Crystal record: Tl3GaAl4 (R-3m)

This crystal was built from GaAl (R-3m; itself made from Al by substitution) by replacing 75% of the Ga by Tl in an ordered pattern.

PBEsol: plane-wave DFT (VASP), gave the structure
MACE-MPA-0: machine-learned potential, relaxed for itself

Computing times, on virtual CPUs of a shared server
Method | k-points | One run
PBEsol (VASP) | 8×8×8 | 2.1 min on 1 CPU
MACE-MPA-0 | n/a | under 1 s on 1 CPU
One run is the wall time to compute the 8-atom cell from scratch, at fixed geometry with those k-points, plus any analysis of its bands, orbitals and charges, which differs between methods.

A machine-learned potential finds that this structure, once disturbed, distorts and gains at least 86 meV per atom. The density of states is a broadened average over interpolated bands, and can be 20% or more from the value at the Fermi level itself.

The crystal is trigonal (R-3m). Its primitive cell in POSCAR format:
Tl3GaAl4
1.0
3.1417 -5.4416 0
3.1417 5.4416 0
0 -3.6278 5.0473
Al Tl Ga
4 3 1
Direct
0.5 0 0.5
0.5 0.5 0.5
0 0 0.5
0 0.5 0.5
0 0 0
0 0.5 0
0.5 0 0
0.5 0.5 0

Property | Method and value
Formation energy (eV/atom) | PBEsol gives 0.258, MACE-MPA-0 gives 0.275
Volume per atom (Å³) | PBEsol gives 21.57, MACE-MPA-0 gives 23.00
Bulk modulus (GPa) | MACE-MPA-0 gives 40
Density of states within 0.4 eV of E_F (states/eV per atom) | PBEsol gives 0.47

It has no band gap in PBEsol.

At 0 K, MACE-MPA-0 finds it unstable, with imaginary vibration at the zone centre (down to 51i cm⁻¹). In PBEsol it is unstable against its elements.